Relaxed structures: PtCu3

Superlattices of PtCu3 and NiCu3 were built with (001) interfaces. Each has n planes of Pt and then n of Ni, and n was varied. Each stands free: its atoms and lattice relaxed, so the two kinds of layer share one in-plane lattice. The two pure crystals are given unstrained, in the same structure.

PtCu3 (I4/mmm), relaxed in r2SCAN (VASP):
{"group": "I4/mmm", "cell": {"a": 3.721, "c": 14.488}, "sites": [["Cu", "4c", 0, 0.5, 0], ["Cu", "4d", 0, 0.5, 0.25], ["Cu", "4e", 0, 0, 0.3743], ["Pt", "4e", 0, 0, 0.1248]]}

PtCu3 (I4/mmm), relaxed in PBEsol (VASP):
{"group": "I4/mmm", "cell": {"a": 3.704, "c": 14.402}, "sites": [["Cu", "4c", 0, 0.5, 0], ["Cu", "4d", 0, 0.5, 0.25], ["Cu", "4e", 0, 0, 0.3743], ["Pt", "4e", 0, 0, 0.1248]]}

NiPtCu6 (I4mm), 1 + 1 superlattice, relaxed in PBEsol (VASP):
{"group": "I4mm", "cell": {"a": 3.652, "c": 14.05}, "sites": [["Cu", "2a", 0, 0, 0.3747], ["Cu", "2a", 0, 0, 0.6253], ["Cu", "4b", 0, 0.5, 0.0055], ["Cu", "4b", 0, 0.5, 0.2445], ["Ni", "2a", 0, 0, 0.1249], ["Pt", "2a", 0, 0, 0.875]]}

NiPtCu6 (P4/nmm), 2 + 2 superlattice, relaxed in PBEsol (VASP):
{"group": "P4/nmm", "origin": 2, "cell": {"a": 3.655, "c": 14.023}, "sites": [["Cu", "2a", 0.25, 0.75, 0], ["Cu", "2b", 0.25, 0.75, 0.5], ["Cu", "2c", 0.25, 0.25, 0.6301], ["Cu", "2c", 0.25, 0.25, 0.881], ["Cu", "4f", 0.25, 0.75, 0.2387], ["Ni", "2c", 0.25, 0.25, 0.1189], ["Pt", "2c", 0.25, 0.25, 0.369]]}

NiCu3 (I4/mmm), relaxed in r2SCAN (VASP):
{"group": "I4/mmm", "cell": {"a": 3.574, "c": 13.971}, "sites": [["Cu", "4c", 0, 0.5, 0], ["Cu", "4d", 0, 0.5, 0.25], ["Cu", "4e", 0, 0, 0.3749], ["Ni", "4e", 0, 0, 0.1252]]}

NiCu3 (I4/mmm), relaxed in PBEsol (VASP):
{"group": "I4/mmm", "cell": {"a": 3.559, "c": 13.947}, "sites": [["Cu", "4c", 0, 0.5, 0], ["Cu", "4d", 0, 0.5, 0.25], ["Cu", "4e", 0, 0, 0.3749], ["Ni", "4e", 0, 0, 0.1252]]}
